Tetragonal Ag9Li from first principles

Ag9Li was built from Ag9Cu (P4/mmm) by replacing Cu by Li.

The geometry is from r2SCAN (500 eV cutoff) under symmetry constraints. Values from the hybrid HSE06, PBEsol and the machine-learned potential PET-OMat-S follow a separate relaxation.

Computing times, on virtual CPUs of a shared Intel Xeon server
Method | k-points | One run
r2SCAN | 11×11×2 | 3 min on 1 CPU
PBEsol | 11×11×2 | 2.3 min on 1 CPU
HSE06 | 10×10×2 | 84 s on 8 CPUs
PET-OMat-S | n/a | under 1 s on 1 CPU
One run is the wall time to compute the 10-atom cell from scratch, at fixed geometry with those k-points, plus any analysis of its bands, orbitals and charges, which differs between methods.

HSE06 tends to make a metal's bands too wide and its moments too large, so a GGA is often nearer to measurement. The density of states is a broadened average over interpolated bands, and can be 20% or more from the value at the Fermi level itself.

The crystal is tetragonal (P4/mmm). Its primitive cell in POSCAR format:
Ag9Li
1.0
2.8769 0 0
0 2.8769 0
0 0 20.5647
Li Ag
1 9
Direct
0 0 0
0.5 0.5 0.5
0 0 0.1957
0 0 0.8043
0 0 0.3985
0 0 0.6015
0.5 0.5 0.0939
0.5 0.5 0.9061
0.5 0.5 0.2969
0.5 0.5 0.7031

Property | r2SCAN | HSE06 | PBEsol | PET-OMat-S
Formation energy (eV/atom) | −0.032 | −0.035 | −0.037 | −0.045
Volume per atom (Å³) | 17.02 | 17.42 | 16.41 | 17.48
Bulk modulus (GPa) | n/a | n/a | 92 | 71
Density of states at E_F (states/eV per atom) | 0.24 | 0.25 | 0.25 | n/a
Highest phonon at Γ (cm⁻¹) | 334 | n/a | 352 | 335

It has no band gap in r2SCAN, and the states at the Fermi level are mainly Ag s and Ag p. It has none in HSE06 either. With 14×14×3 k-points in place of 11×11×2, r2SCAN gives a density of states at E_F of 0.27 states/eV per atom. The tight-binding model GFN1-xTB has no result, as its cell changes shape by over a third as it relaxes.

At 0 K, r2SCAN finds no imaginary vibration at the zone centre.